Relaxed structures: CrIr2

Films of CrIr2 with (001) faces were cut to different thicknesses. Each has the bulk's composition, and bare surfaces. Indices refer to the conventional cell of the ordered crystal (Cmcm). On the hexagonal axes of the simpler crystal in which Cr and Ir aren't told apart, (001) is of the type {0001}. The in-plane lattice was held at the bulk's, and all atoms relaxed.

CrIr2 (Cmcm), relaxed in r2SCAN+rVV10:
{"group": "Cmcm", "cell": {"a": 2.685, "b": 13.872, "c": 4.243}, "sites": [["Cr", "4c", 0, 0.1111, 0.75], ["Ir", "4c", 0, 0.2237, 0.25], ["Ir", "4c", 0, 0.4445, 0.75]]}

The (001) surface of CrIr2 (Cmcm), 4.2 Å film, relaxed in r2SCAN:
6
Lattice="7.0846 -0.0004 0 -0.5112 2.6429 0 0 0 15.1193" pbc="T T F"
Ir 6.083 1.177 6.504
Ir 3.511 2.05 6.497
Cr 1.508 0.292 6.705
Cr 5.066 2.351 8.415
Ir 3.063 0.592 8.623
Ir 0.491 1.466 8.615

The (001) surface of CrIr2 (Cmcm), 4.2 Å film, relaxed in PBEsol:
6
Lattice="7.059 0.0001 0 -0.5092 2.6322 0 0 0 15.1193" pbc="T T F"
Ir 6.058 1.172 6.513
Ir 3.504 2.043 6.502
Cr 1.503 0.291 6.698
Cr 5.047 2.342 8.421
Ir 3.046 0.589 8.618
Ir 0.491 1.46 8.607

The (001) surface of CrIr2 (Cmcm), 4.2 Å film, relaxed in r2SCAN+rVV10:
6
Lattice="7.0644 -0.0006 0 -0.5098 2.6357 0 0 0 15.1193" pbc="T T F"
Ir 6.066 1.173 6.505
Ir 3.499 2.044 6.497
Cr 1.503 0.291 6.703
Cr 5.052 2.344 8.416
Ir 3.055 0.591 8.622
Ir 0.489 1.462 8.615

The (001) surface of CrIr2 (Cmcm), 6.4 Å film, relaxed in r2SCAN:
9
Lattice="7.0846 -0.0004 0 -0.5112 2.6429 0 0 0 17.2386" pbc="T T F"
Ir 6.059 1.172 6.545
Ir 3.517 2.051 6.485
Cr 1.527 0.295 6.654
Ir 3.086 0.597 8.619
Ir 0.49 1.466 8.619
Cr 5.05 2.348 8.619
Cr 1.527 0.295 10.585
Ir 6.059 1.172 10.693
Ir 3.517 2.051 10.753

The (001) surface of CrIr2 (Cmcm), 6.4 Å film, relaxed in PBEsol:
9
Lattice="7.059 0.0001 0 -0.5092 2.6322 0 0 0 17.2386" pbc="T T F"
Ir 3.51 2.044 6.499
Cr 1.519 0.294 6.649
Ir 6.038 1.168 6.558
Ir 3.065 0.593 8.619
Ir 0.492 1.461 8.619
Cr 5.03 2.338 8.619
Cr 1.519 0.294 10.589
Ir 6.038 1.168 10.68
Ir 3.51 2.044 10.74

The (001) surface of CrIr2 (Cmcm), 6.4 Å film, relaxed in r2SCAN+rVV10:
9
Lattice="7.0644 -0.0006 0 -0.5098 2.6357 0 0 0 17.2386" pbc="T T F"
Ir 6.042 1.169 6.548
Ir 3.506 2.045 6.488
Cr 1.522 0.294 6.654
Ir 3.077 0.595 8.619
Ir 0.489 1.462 8.619
Cr 5.036 2.341 8.619
Cr 1.522 0.294 10.585
Ir 6.042 1.169 10.69
Ir 3.506 2.045 10.75

The (001) surface of CrIr2 (Cmcm), 8.5 Å film, relaxed in r2SCAN:
12
Lattice="7.0846 -0.0004 0 -0.5112 2.6429 0 0 0 19.3579" pbc="T T F"
Ir 6.065 1.173 6.542
Ir 3.53 2.054 6.471
Cr 1.514 0.293 6.649
Ir 3.073 0.594 8.601
Ir 0.517 1.471 8.637
Cr 5.042 2.346 8.567
Ir 6.056 1.172 10.721
Cr 1.531 0.296 10.791
Ir 3.5 2.048 10.757
Cr 5.059 2.349 12.709
Ir 0.509 1.469 12.816
Ir 3.043 0.589 12.887

The (001) surface of CrIr2 (Cmcm), 8.5 Å film, relaxed in PBEsol:
12
Lattice="7.059 0.0001 0 -0.5092 2.6322 0 0 0 19.3579" pbc="T T F"
Ir 3.516 2.045 6.488
Cr 1.505 0.291 6.645
Ir 6.039 1.168 6.557
Ir 3.054 0.591 8.607
Ir 0.513 1.465 8.638
Cr 5.024 2.337 8.579
Ir 6.037 1.168 10.72
Cr 1.526 0.295 10.779
Ir 3.495 2.042 10.751
Cr 5.045 2.341 12.712
Ir 0.511 1.464 12.801
Ir 3.034 0.587 12.87

The (001) surface of CrIr2 (Cmcm), 8.5 Å film, relaxed in r2SCAN+rVV10:
12
Lattice="7.0644 -0.0006 0 -0.5098 2.6357 0 0 0 19.3579" pbc="T T F"
Ir 6.047 1.17 6.547
Ir 3.518 2.048 6.476
Cr 1.51 0.292 6.65
Ir 3.064 0.593 8.603
Ir 0.515 1.467 8.639
Cr 5.029 2.34 8.572
Ir 6.04 1.168 10.719
Cr 1.526 0.295 10.786
Ir 3.49 2.042 10.755
Cr 5.045 2.343 12.708
Ir 0.507 1.465 12.811
Ir 3.037 0.587 12.881

The (001) surface of CrIr2 (Cmcm), 10.6 Å film, relaxed in r2SCAN:
15
Lattice="7.0846 -0.0004 0 -0.5112 2.6429 0 0 0 21.4772" pbc="T T F"
Ir 6.063 1.173 6.532
Ir 3.527 2.053 6.461
Cr 1.51 0.292 6.649
Ir 3.075 0.595 8.591
Ir 0.506 1.469 8.623
Cr 5.05 2.348 8.565
Cr 1.527 0.295 10.739
Ir 6.06 1.172 10.739
Ir 3.503 2.048 10.739
Ir 3.075 0.595 12.886
Ir 0.506 1.469 12.854
Cr 5.05 2.348 12.912
Cr 1.51 0.292 14.828
Ir 6.063 1.173 14.945
Ir 3.527 2.053 15.016

The (001) surface of CrIr2 (Cmcm), 10.6 Å film, relaxed in PBEsol:
15
Lattice="7.059 0.0001 0 -0.5092 2.6322 0 0 0 21.4772" pbc="T T F"
Ir 3.514 2.045 6.48
Ir 6.04 1.168 6.551
Cr 1.503 0.291 6.65
Ir 3.057 0.591 8.602
Ir 0.504 1.463 8.628
Cr 5.033 2.339 8.58
Cr 1.523 0.295 10.739
Ir 6.044 1.169 10.739
Ir 3.498 2.042 10.739
Ir 0.504 1.463 12.849
Ir 3.057 0.591 12.875
Cr 5.033 2.339 12.897
Cr 1.503 0.291 14.827
Ir 6.04 1.168 14.926
Ir 3.514 2.045 14.997

The (001) surface of CrIr2 (Cmcm), 10.6 Å film, relaxed in r2SCAN+rVV10:
15
Lattice="7.0644 -0.0006 0 -0.5098 2.6357 0 0 0 21.4772" pbc="T T F"
Ir 6.046 1.169 6.54
Ir 3.514 2.047 6.469
Cr 1.506 0.291 6.653
Ir 3.066 0.593 8.596
Ir 0.504 1.465 8.628
Cr 5.037 2.341 8.572
Cr 1.524 0.295 10.739
Ir 6.043 1.169 10.739
Ir 3.494 2.043 10.739
Ir 0.504 1.465 12.849
Ir 3.066 0.593 12.881
Cr 5.037 2.341 12.905
Cr 1.506 0.291 14.824
Ir 6.046 1.169 14.937
Ir 3.514 2.047 15.009
